Relaxed structures: K2BaCuN6O12

One point defect at a time was put into K2BaCuN6O12: K vacancy; Ba-on-K antisite; Ba interstitial. The perfect cell has 44 atoms. Its lattice was held, and the atoms relaxed.

K2BaCuN6O12 (Fmmm), spin-polarized, relaxed in r2SCAN:
{"group": "Fmmm", "cell": {"a": 10.621, "b": 10.668, "c": 11.194}, "sites": [["Ba", "4a", 0, 0, 0], ["Cu", "4b", 0, 0, 0.5], ["K", "8f", 0.25, 0.25, 0.25], ["N", "8g", 0.1904, 0, 0.5], ["N", "8h", 0, 0.1902, 0.5], ["N", "8i", 0, 0, 0.2937], ["O", "16m", 0, 0.1, 0.2348], ["O", "16n", 0.2497, 0, 0.0955], ["O", "16o", 0.1006, 0.2499, 0.5]]}

K2BaCuN6O12 (Fmmm), spin-polarized, relaxed in PBEsol:
{"group": "Fmmm", "cell": {"a": 10.595, "b": 10.64, "c": 11.207}, "sites": [["Ba", "4a", 0, 0, 0], ["Cu", "4b", 0, 0, 0.5], ["K", "8f", 0.25, 0.25, 0.25], ["N", "8g", 0.1907, 0, 0.5], ["N", "8h", 0, 0.1902, 0.5], ["N", "8i", 0, 0, 0.293], ["O", "16m", 0, 0.1004, 0.2339], ["O", "16n", 0.2492, 0, 0.0955], ["O", "16o", 0.101, 0.2498, 0]]}

A neutral K vacancy in K2BaCuN6O12 (Fmmm), 44-atom cell, spin-polarized, relaxed in r2SCAN:
{"group": "C222", "cell": {"a": 10.668, "b": 11.194, "c": 10.621}, "sites": [["Ba", "4k", 0.25, 0.25, 0.755], ["Cu", "4k", 0.25, 0.25, 0.2528], ["K", "2b", 0, 0.5, 0], ["K", "2c", 0, 0.5, 0.5], ["K", "2d", 0, 0, 0.5], ["N", "4k", 0.25, 0.25, 0.0621], ["N", "4k", 0.25, 0.25, 0.4454], ["N", "8l", 0.0585, 0.2516, 0.2528], ["N", "8l", 0.2478, 0.4495, 0.2604], ["O", "8l", 0.0003, 0.2665, 0.846], ["O", "8l", 0.0004, 0.24, 0.6466], ["O", "8l", 0.1475, 0.4935, 0.7486], ["O", "8l", 0.1539, 0.0067, 0.7249], ["O", "8l", 0.2309, 0.3439, 0.0035], ["O", "8l", 0.2361, 0.3445, 0.505]]}

A neutral K vacancy in K2BaCuN6O12 (Fmmm), 44-atom cell, spin-polarized, relaxed in PBEsol:
{"group": "C222", "cell": {"a": 10.64, "b": 11.207, "c": 10.595}, "sites": [["Ba", "4k", 0.25, 0.25, 0.7549], ["Cu", "4k", 0.25, 0.25, 0.2527], ["K", "2b", 0, 0.5, 0], ["K", "2c", 0, 0.5, 0.5], ["K", "2d", 0, 0, 0.5], ["N", "4k", 0.25, 0.25, 0.0616], ["N", "4k", 0.25, 0.25, 0.4456], ["N", "8l", 0.0584, 0.2501, 0.2524], ["N", "8l", 0.2472, 0.4502, 0.261], ["O", "8l", 0.0007, 0.2349, 0.6472], ["O", "8l", 0.0008, 0.2675, 0.8463], ["O", "8l", 0.1466, 0.4929, 0.7501], ["O", "8l", 0.1545, 0.0078, 0.7227], ["O", "8l", 0.2307, 0.3439, 0.0027], ["O", "8l", 0.2308, 0.3437, 0.5056]]}

A neutral Ba-on-K antisite in K2BaCuN6O12 (Fmmm), 44-atom cell, spin-polarized, relaxed in r2SCAN:
{"group": "C222", "cell": {"a": 10.668, "b": 11.194, "c": 10.621}, "sites": [["Ba", "2a", 0, 0, 0], ["Ba", "4k", 0.25, 0.25, 0.742], ["Cu", "4k", 0.25, 0.25, 0.2461], ["K", "2b", 0, 0.5, 0], ["K", "2c", 0, 0.5, 0.5], ["K", "2d", 0, 0, 0.5], ["N", "4k", 0.25, 0.25, 0.0487], ["N", "4k", 0.25, 0.25, 0.4366], ["N", "8l", 0.0568, 0.2471, 0.2471], ["N", "8l", 0.25, 0.4533, 0.2281], ["O", "8l", 0.0029, 0.2585, 0.6529], ["O", "8l", 0.0056, 0.2342, 0.8526], ["O", "8l", 0.1482, 0.0116, 0.768], ["O", "8l", 0.1527, 0.4881, 0.7493], ["O", "8l", 0.2387, 0.155, 0.4974], ["O", "8l", 0.24, 0.1552, 0.9868]]}

A neutral Ba-on-K antisite in K2BaCuN6O12 (Fmmm), 44-atom cell, spin-polarized, relaxed in PBEsol:
{"group": "C222", "cell": {"a": 10.64, "b": 11.207, "c": 10.595}, "sites": [["Ba", "2a", 0, 0, 0], ["Ba", "4k", 0.25, 0.25, 0.7422], ["Cu", "4k", 0.25, 0.25, 0.2452], ["K", "2b", 0, 0.5, 0], ["K", "2c", 0, 0.5, 0.5], ["K", "2d", 0, 0, 0.5], ["N", "4k", 0.25, 0.25, 0.0482], ["N", "4k", 0.25, 0.25, 0.436], ["N", "8l", 0.057, 0.2471, 0.2463], ["N", "8l", 0.2497, 0.0465, 0.2254], ["O", "8l", 0.003, 0.2644, 0.6543], ["O", "8l", 0.0057, 0.231, 0.8531], ["O", "8l", 0.1473, 0.0115, 0.7717], ["O", "8l", 0.1535, 0.4878, 0.7482], ["O", "8l", 0.2328, 0.1558, 0.4972], ["O", "8l", 0.241, 0.1552, 0.986]]}
